Relaxed structures: Mg2SnSiN4

Hydrostatic pressure was applied to Mg2SnSiN4. The atoms and the lattice relaxed at each pressure.

Mg2SnSiN4 (I-42m), at 2 GPa, relaxed in r2SCAN:
{"group": "I-42m", "cell": {"a": 4.494, "c": 9.441}, "sites": [["Mg", "4d", 0, 0.5, 0.25], ["N", "8i", 0.2197, 0.2197, 0.6137], ["Si", "2b", 0, 0, 0.5], ["Sn", "2a", 0, 0, 0]]}

Mg2SnSiN4 (I-42m), at 2 GPa, relaxed in PBEsol:
{"group": "I-42m", "cell": {"a": 4.49, "c": 9.479}, "sites": [["Mg", "4d", 0, 0.5, 0.25], ["N", "8i", 0.2198, 0.2198, 0.6139], ["Si", "2b", 0, 0, 0.5], ["Sn", "2a", 0, 0, 0]]}

Mg2SnSiN4 (I-42m), at 4 GPa, relaxed in r2SCAN:
{"group": "I-42m", "cell": {"a": 4.478, "c": 9.402}, "sites": [["Mg", "4d", 0, 0.5, 0.25], ["N", "8i", 0.2197, 0.2197, 0.6139], ["Si", "2b", 0, 0, 0.5], ["Sn", "2a", 0, 0, 0]]}

Mg2SnSiN4 (I-42m), at 4 GPa, relaxed in PBEsol:
{"group": "I-42m", "cell": {"a": 4.473, "c": 9.439}, "sites": [["Mg", "4d", 0, 0.5, 0.25], ["N", "8i", 0.2199, 0.2199, 0.6141], ["Si", "2b", 0, 0, 0.5], ["Sn", "2a", 0, 0, 0]]}

Mg2SnSiN4 (I-42m), at 8 GPa, relaxed in r2SCAN:
{"group": "I-42m", "cell": {"a": 4.448, "c": 9.33}, "sites": [["Mg", "4d", 0, 0.5, 0.25], ["N", "8i", 0.2198, 0.2198, 0.6144], ["Si", "2b", 0, 0, 0.5], ["Sn", "2a", 0, 0, 0]]}

Mg2SnSiN4 (I-42m), at 8 GPa, relaxed in PBEsol:
{"group": "I-42m", "cell": {"a": 4.441, "c": 9.366}, "sites": [["Mg", "4d", 0, 0.5, 0.25], ["N", "8i", 0.2199, 0.2199, 0.6146], ["Si", "2b", 0, 0, 0.5], ["Sn", "2a", 0, 0, 0]]}

Mg2SnSiN4 (I-42m), at 8 GPa, relaxed in r2SCAN+D3(BJ):
{"group": "I-42m", "cell": {"a": 4.434, "c": 9.295}, "sites": [["Mg", "4d", 0, 0.5, 0.25], ["N", "8i", 0.2198, 0.2198, 0.6146], ["Si", "2b", 0, 0, 0.5], ["Sn", "2a", 0, 0, 0]]}
